Relaxed structures: SnGeIn4Se8

One point defect at a time was put into SnGeIn4Se8: Se vacancy (next to 4 In); In vacancy (4-fold site); Sn-on-In antisite (6-fold site). The perfect cell has 28 atoms. Its lattice was held, and the atoms relaxed.

A neutral Se vacancy (next to 4 In) in SnGeIn4Se8 (R3m), 28-atom cell, relaxed in r2SCAN:
27
Lattice="4.0709 7.051 0 8.1418 0 0 4.0709 2.3503 -13.6522" pbc="T T T"
Sn 12.437 6.919 -12.941
In 11.599 2.702 -12.363
Ge 8.149 4.693 -12.05
Se 8.519 2.284 -11.304
Se 10.42 5.579 -11.303
Se 5.717 6.097 -10.818
In 9.771 8.457 -10.025
In 11.894 5.174 -9.026
In 13.676 8.261 -9.026
Se 5.743 3.696 -7.93
Se 7.809 7.277 -7.93
Se 11.483 7.469 -7.866
Se 10.067 3.586 -7.7
In 7.805 4.892 -6.827
Sn 4.117 2.321 -5.847
Ge 12.419 6.93 -4.882
Se 8.321 4.595 -4.183
Se 6.254 1.087 -4.018
Se 2.278 1.091 -3.838
Se 4.262 4.529 -3.838
In 6.448 3.451 -2.488
In 8.376 6.788 -2.487
In 2.442 3.288 -2.229
Se 4.527 2.085 -0.948
Se 8.433 2.365 -0.845
Se 10.308 5.612 -0.845
Se 6.489 5.653 -0.801

A neutral Se vacancy (next to 4 In) in SnGeIn4Se8 (R3m), 28-atom cell, relaxed in PBEsol:
27
Lattice="4.0856 7.0765 0 8.1713 0 0 4.0856 2.3588 -13.1741" pbc="T T T"
Sn 12.471 6.949 -12.495
In 11.708 2.665 -11.949
Ge 8.221 4.688 -11.402
Se 8.632 2.201 -10.87
Se 10.584 5.57 -10.87
Se 5.918 6.025 -10.56
In 9.976 8.389 -9.768
In 12.111 5.09 -8.689
In 13.9 8.206 -8.684
Se 5.918 3.568 -7.729
Se 8.036 7.241 -7.728
Se 11.698 7.397 -7.521
Se 10.209 3.544 -7.413
In 7.944 4.847 -6.628
Sn 4.188 2.297 -5.661
Ge 12.315 7.038 -4.699
Se 8.24 4.673 -3.954
Se 2.233 1.119 -3.816
Se 6.142 1.167 -3.802
Se 4.23 4.577 -3.813
In 10.354 3.453 -2.404
In 6.268 3.525 -2.281
In 8.246 6.955 -2.283
Se 8.335 2.4 -0.875
Se 10.254 5.73 -0.877
Se 4.215 2.279 -0.805
Se 6.383 5.745 -0.672

A neutral In vacancy (4-fold site) in SnGeIn4Se8 (R3m), 28-atom cell, relaxed in r2SCAN:
27
Lattice="4.0709 7.051 0 8.1418 0 0 4.0709 2.3503 -13.6522" pbc="T T T"
In 4.071 2.35 -13.586
Sn 12.213 7.051 -12.601
Ge 8.142 4.701 -11.493
Se 4.071 2.35 -10.903
Se 8.142 2.258 -10.611
Se 6.026 5.922 -10.611
Se 10.258 5.922 -10.611
In 12.213 4.609 -9.12
In 10.098 8.272 -9.12
In 14.328 8.272 -9.12
Se 6.006 3.467 -7.616
Se 10.278 3.467 -7.616
Se 8.142 7.167 -7.616
Se 12.213 7.051 -7.51
Sn 4.071 2.35 -6.169
Ge 12.213 7.051 -5.056
Se 2.117 1.222 -4.352
Se 6.025 1.222 -4.352
Se 4.071 4.607 -4.352
Se 8.142 4.701 -3.949
In 6.127 3.538 -2.599
In 10.156 3.538 -2.599
In 8.142 7.027 -2.599
Se 4.071 2.35 -1.316
Se 8.142 2.434 -0.933
Se 6.179 5.834 -0.933
Se 10.105 5.834 -0.933

A neutral In vacancy (4-fold site) in SnGeIn4Se8 (R3m), 28-atom cell, relaxed in PBEsol:
27
Lattice="4.0856 7.0765 0 8.1713 0 0 4.0856 2.3588 -13.1741" pbc="T T T"
In 4.086 2.359 -13.144
Sn 12.257 7.077 -12.136
Ge 8.171 4.718 -11.222
Se 4.086 2.359 -10.5
Se 8.171 2.262 -10.325
Se 6.045 5.945 -10.325
Se 10.298 5.945 -10.325
In 12.257 4.63 -8.817
In 10.138 8.3 -8.817
In 14.376 8.3 -8.817
Se 6.039 3.487 -7.348
Se 10.304 3.487 -7.348
Se 12.257 7.077 -7.313
Se 8.171 7.18 -7.348
Sn 4.086 2.359 -5.925
Ge 12.257 7.077 -4.819
Se 2.153 1.243 -4.152
Se 6.019 1.243 -4.152
Se 4.086 4.591 -4.152
Se 8.171 4.718 -3.834
In 6.143 3.547 -2.494
In 10.199 3.547 -2.494
In 8.171 7.06 -2.494
Se 4.086 2.359 -1.134
Se 8.171 2.461 -0.866
Se 6.217 5.846 -0.866
Se 10.126 5.846 -0.866

A neutral Sn-on-In antisite (6-fold site) in SnGeIn4Se8 (R3m), 28-atom cell, relaxed in r2SCAN:
28
Lattice="4.0709 7.051 0 8.1418 0 0 4.0709 2.3503 -13.6522" pbc="T T T"
In 12.172 2.374 -13.594
Sn 12.315 6.992 -12.657
Ge 8.273 4.625 -11.787
Se 6.215 5.813 -10.952
Se 8.188 2.247 -10.91
Se 10.29 5.887 -10.91
Se 4.147 2.306 -10.847
In 12.296 4.672 -9.378
In 14.315 8.168 -9.378
In 10.336 8.135 -9.28
Se 12.391 6.948 -7.919
Se 10.284 3.464 -7.811
Se 6.046 3.381 -7.729
Se 8.237 7.175 -7.729
In 8.158 4.691 -6.793
Sn 4.027 2.376 -5.822
Ge 12.099 7.117 -4.962
Se 1.962 1.121 -4.054
Se 4.081 4.792 -4.054
Se 8.024 4.769 -4.057
Se 5.931 1.276 -3.856
Sn 10.113 3.562 -2.563
In 5.935 3.556 -2.391
In 8.03 7.184 -2.391
Se 8.032 2.47 -0.855
Se 10.018 5.911 -0.855
Se 3.902 2.448 -0.784
Se 6.222 5.809 -0.793

A neutral Sn-on-In antisite (6-fold site) in SnGeIn4Se8 (R3m), 28-atom cell, relaxed in PBEsol:
28
Lattice="4.0856 7.0765 0 8.1713 0 0 4.0856 2.3588 -13.1741" pbc="T T T"
In 12.228 2.375 -13.132
Sn 12.343 7.027 -12.221
Ge 8.253 4.671 -11.317
Se 8.201 2.237 -10.591
Se 6.154 5.883 -10.581
Se 10.335 5.933 -10.591
Se 4.14 2.327 -10.447
In 12.303 4.716 -9.022
In 10.332 8.188 -8.976
In 14.324 8.217 -9.022
Se 6.052 3.417 -7.462
Se 10.312 3.482 -7.508
Se 12.366 7.014 -7.542
Se 8.238 7.203 -7.462
In 8.17 4.719 -6.563
Sn 4.059 2.374 -5.6
Ge 12.18 7.121 -4.809
Se 2.003 1.109 -3.982
Se 4.126 4.787 -3.982
Se 8.053 4.786 -3.891
Se 6.003 1.252 -3.769
Sn 10.197 3.548 -2.46
In 5.995 3.561 -2.333
In 8.085 7.18 -2.333
Se 8.086 2.489 -0.796
Se 6.258 5.823 -0.761
Se 10.059 5.905 -0.796
Se 4.027 2.393 -0.681
